Relaxed structures: SrPbTe2

In SrPbTe2, every Sr atom was replaced by Ca, Sn or Ba. Each began in the structure of SrPbTe2, and the atoms and the lattice relaxed within its symmetry.

SrPbTe2 (R-3m), relaxed in r2SCAN (our DFT code):
{"group": "R-3m", "cell": {"a": 4.687, "c": 23.041}, "sites": [["Pb", "3b", 0, 0, 0.5], ["Sr", "3a", 0, 0, 0], ["Te", "6c", 0, 0, 0.2483]]}

SrPbTe2 (R-3m), relaxed in PBEsol (our DFT code):
{"group": "R-3m", "cell": {"a": 4.617, "c": 22.745}, "sites": [["Pb", "3b", 0, 0, 0.5], ["Sr", "3a", 0, 0, 0], ["Te", "6c", 0, 0, 0.2482]]}

SrPbTe2 (R-3m), relaxed in MS1 (VASP):
{"group": "R-3m", "cell": {"a": 4.693, "c": 23.054}, "sites": [["Pb", "3b", 0, 0, 0.5], ["Sr", "3a", 0, 0, 0], ["Te", "6c", 0, 0, 0.2473]]}

CaPbTe2 (R-3m), relaxed in r2SCAN (our DFT code):
{"group": "R-3m", "cell": {"a": 4.568, "c": 22.543}, "sites": [["Ca", "3a", 0, 0, 0], ["Pb", "3b", 0, 0, 0.5], ["Te", "6c", 0, 0, 0.2527]]}

CaPbTe2 (R-3m), relaxed in MS1 (VASP):
{"group": "R-3m", "cell": {"a": 4.576, "c": 22.554}, "sites": [["Ca", "3a", 0, 0, 0], ["Pb", "3b", 0, 0, 0.5], ["Te", "6c", 0, 0, 0.2515]]}

SnPbTe2 (R-3m), relaxed in r2SCAN (our DFT code):
{"group": "R-3m", "cell": {"a": 4.562, "c": 22.38}, "sites": [["Pb", "3b", 0, 0, 0.5], ["Sn", "3a", 0, 0, 0], ["Te", "6c", 0, 0, 0.2527]]}

SnPbTe2 (R-3m), relaxed in MS1 (VASP):
{"group": "R-3m", "cell": {"a": 4.524, "c": 22.219}, "sites": [["Pb", "3b", 0, 0, 0.5], ["Sn", "3a", 0, 0, 0], ["Te", "6c", 0, 0, 0.2526]]}

BaPbTe2 (R-3m), relaxed in PBEsol (our DFT code):
{"group": "R-3m", "cell": {"a": 4.733, "c": 23.26}, "sites": [["Ba", "3a", 0, 0, 0], ["Pb", "3b", 0, 0, 0.5], ["Te", "6c", 0, 0, 0.2442]]}

BaPbTe2 (R-3m), relaxed in MS1 (VASP):
{"group": "R-3m", "cell": {"a": 4.812, "c": 23.555}, "sites": [["Ba", "3a", 0, 0, 0], ["Pb", "3b", 0, 0, 0.5], ["Te", "6c", 0, 0, 0.2434]]}

BaPbTe2 (R-3m), held on the lattice of SrPbTe2, relaxed in r2SCAN (our DFT code):
{"group": "R-3m", "cell": {"a": 4.687, "c": 23.039}, "sites": [["Ba", "3a", 0, 0, 0], ["Pb", "3b", 0, 0, 0.5], ["Te", "6c", 0, 0, 0.2441]]}

BaPbTe2 (R-3m), held on the lattice of SrPbTe2, relaxed in PBEsol (our DFT code):
{"group": "R-3m", "cell": {"a": 4.617, "c": 22.745}, "sites": [["Ba", "3a", 0, 0, 0], ["Pb", "3b", 0, 0, 0.5], ["Te", "6c", 0, 0, 0.2443]]}

BaPbTe2 (R-3m), held on the lattice of SrPbTe2, relaxed in MS1 (VASP):
{"group": "R-3m", "cell": {"a": 4.693, "c": 23.052}, "sites": [["Ba", "3a", 0, 0, 0], ["Pb", "3b", 0, 0, 0.5], ["Te", "6c", 0, 0, 0.2434]]}
